ZrCoBC (P4/nmm)

The starting structure is a calculated one from the Alexandria database (agm002255170).

Our DFT code relaxed the cell in r2SCAN, with our DFT code's soft PAW datasets, plane waves to 500 eV, Gaussian smearing of 0.1 eV. That geometry also served for the hybrid HSE06 (our DFT code). A copy was also relaxed with PBEsol (our DFT code) and the machine-learned potential SevenNet-0.

Computing times, on virtual CPUs of a shared AMD EPYC server
Method | k-points | One run
r2SCAN (our DFT code) | 11×11×5 | 34 s on 1 CPU
r2SCAN (VASP) | 11×11×5 | not given
PBEsol (our DFT code) | 11×11×5 | 21 s on 1 CPU
r2SCAN (our DFT code, second run) | 11×11×5 | 16 s on 1 CPU
HSE06 (our DFT code) | 10×10×5 | 48 s on 4 CPUs
SevenNet-0 | n/a | under 1 s on 1 CPU
PBEsol+DMFT (w2dynamics) | 10×10×6 | not given
One run is the wall time to compute the 8-atom cell from scratch, at fixed geometry with those k-points, plus any analysis of its bands, orbitals and charges, which differs between methods. DMFT's k-points and times are for primitive cells, which can have fewer atoms, and one run covers its bands and all the iterations of its loop.

The properties listed below are for a state with no moment on Co. The formation energy's elemental references include diamond-cubic C. HSE06 tends to make a metal's bands too wide and its moments too large, so a GGA is often nearer to measurement. The density of states is a broadened average over interpolated bands, and can be 20% or more from the value at the Fermi level itself.

Property | r2SCAN | HSE06 | PBEsol | SevenNet-0
Formation energy (eV/atom) | −0.672 | n/a | −0.689 | −0.637
Volume per atom (Å³) | 10.54 | n/a | 10.35 | 10.82
Bulk modulus (GPa) | n/a | n/a | 247 | 228
Density of states at E_F (states/eV per atom) | 0.29 | 0.17 | 0.30 | n/a
Shear modulus (GPa) | n/a | n/a | 134 | 68
Debye temperature from elasticity (K) | n/a | n/a | 669 | 486
Highest phonon at Γ (cm⁻¹) | n/a | n/a | 1007 | 1016

It has no band gap in r2SCAN, and the states at the Fermi level are mainly Co d. It has none in HSE06 either. Dynamical mean-field theory (PBEsol+DMFT in w2dynamics; U = 7.3 eV and J = 0.88 eV on Co d) describes the paramagnet at 600 K. Such results depend on U and J. The paramagnet is a Fermi liquid. It has a mass enhancement of 1.3 and no large unscreened d moment.

At 0 K, PBEsol finds no imaginary vibration at the zone centre.

The crystal is tetragonal (P4/nmm). Its primitive cell in fractional coordinates:
a, b, c = 3.374, 3.374, 7.405 Å; α, β, γ = 90°, 90°, 90°
B 0.5 0 0.85
B 0 0.5 0.15
C 0.5 0 0.6389
C 0 0.5 0.3611
Co 0 0 0
Co 0.5 0.5 0
Zr 0.5 0 0.3392
Zr 0 0.5 0.6608